Relaxed structures: Cr3N2

Films of Cr3N2 with (0001) faces were cut to different thicknesses. Each has the bulk's composition, and bare surfaces. The in-plane lattice was held at the bulk's, and all atoms relaxed.

Cr3N2 (R-3c), relaxed in r2SCAN:
{"group": "R-3c", "cell": {"a": 4.662, "c": 14.266}, "sites": [["Cr", "18e", 0, 0.3263, 0.75], ["N", "12c", 0, 0, 0.1596]]}

The (0001) surface of Cr3N2 (R-3c), 4.7 Å film, relaxed in r2SCAN:
10
Lattice="4.6623 0 0 -2.3311 4.0376 0 0 0 17.4939" pbc="T T F"
N 0 2.692 6.634
Cr -0.729 1.429 7.697
Cr 1.458 2.692 7.697
Cr -0.729 3.955 7.697
N 0 0 8.747
N 2.331 1.346 8.747
Cr 0.729 1.429 9.797
Cr -1.458 2.692 9.797
Cr 0.729 3.955 9.797
N 0 2.692 10.86

The (0001) surface of Cr3N2 (R-3c), 4.7 Å film, relaxed in PBEsol:
10
Lattice="4.6545 0 0 -2.3272 4.0309 0 0 0 17.4939" pbc="T T F"
N 0 2.687 6.645
Cr -0.729 1.425 7.71
Cr 1.458 2.687 7.71
Cr -0.729 3.95 7.71
N 0 0 8.747
N 2.327 1.344 8.747
Cr 0.729 1.425 9.784
Cr -1.458 2.687 9.784
Cr 0.729 3.95 9.784
N 0 2.687 10.849

The (0001) surface of Cr3N2 (R-3c), 7.1 Å film, relaxed in r2SCAN:
15
Lattice="4.6623 0 0 -2.3311 4.0376 0 0 0 19.8448" pbc="T T F"
N 0 2.692 6.642
Cr -0.756 1.429 7.677
Cr 1.472 2.669 7.677
Cr -0.716 3.978 7.677
N 0 0 8.623
N 2.331 1.346 8.771
Cr 3.114 0 9.922
Cr 0.774 1.341 9.922
Cr -1.557 2.697 9.922
N 0 2.692 11.074
N 0 0 11.222
Cr 1.615 0.06 12.168
Cr 3.803 1.369 12.168
Cr 1.575 2.609 12.168
N 2.331 1.346 13.203

The (0001) surface of Cr3N2 (R-3c), 7.1 Å film, relaxed in PBEsol:
15
Lattice="4.6545 0 0 -2.3272 4.0309 0 0 0 19.8448" pbc="T T F"
N 0 2.687 6.67
Cr -0.754 1.426 7.709
Cr 1.469 2.665 7.709
Cr -0.715 3.97 7.709
N 0 0 8.64
N 2.327 1.344 8.778
Cr 3.117 0 9.922
Cr 0.769 1.332 9.922
Cr -1.558 2.699 9.922
N 0 2.687 11.067
N 0 0 11.205
Cr 1.612 0.061 12.136
Cr 3.796 1.366 12.136
Cr 1.574 2.604 12.136
N 2.327 1.344 13.175

The (0001) surface of Cr3N2 (R-3c), 9.4 Å film, relaxed in r2SCAN:
20
Lattice="4.6623 0 0 -2.3311 4.0376 0 0 0 22.1957" pbc="T T F"
N 0 2.692 6.617
Cr -0.762 1.434 7.657
Cr 1.471 2.661 7.657
Cr -0.708 3.981 7.657
N 0 0 8.603
N 2.331 1.346 8.783
Cr 0.739 1.343 9.878
Cr -1.538 2.726 9.878
Cr 0.799 4.006 9.878
N 0 2.692 11.007
N 0 0 11.188
Cr -0.739 1.349 12.318
Cr 1.532 2.723 12.318
Cr -0.794 4.003 12.318
N 2.331 1.346 13.412
N 0 2.692 13.593
Cr 3.192 0.031 14.539
Cr 0.762 1.258 14.539
Cr 3.039 2.748 14.539
N 0 0 15.579

The (0001) surface of Cr3N2 (R-3c), 9.4 Å film, relaxed in PBEsol:
20
Lattice="4.6545 0 0 -2.3272 4.0309 0 0 0 22.1957" pbc="T T F"
N 0 2.687 6.653
Cr -0.76 1.432 7.697
Cr 1.467 2.657 7.697
Cr -0.707 3.973 7.697
N 0 0 8.63
N 2.327 1.344 8.806
Cr 0.732 1.336 9.89
Cr -1.536 2.729 9.89
Cr 0.804 3.997 9.89
N 0 2.687 11.011
N 0 0 11.185
Cr -0.732 1.351 12.306
Cr 1.523 2.721 12.306
Cr -0.791 3.989 12.306
N 2.327 1.344 13.389
N 0 2.687 13.566
Cr 3.187 0.031 14.498
Cr 0.76 1.255 14.498
Cr 3.034 2.745 14.498
N 0 0 15.542
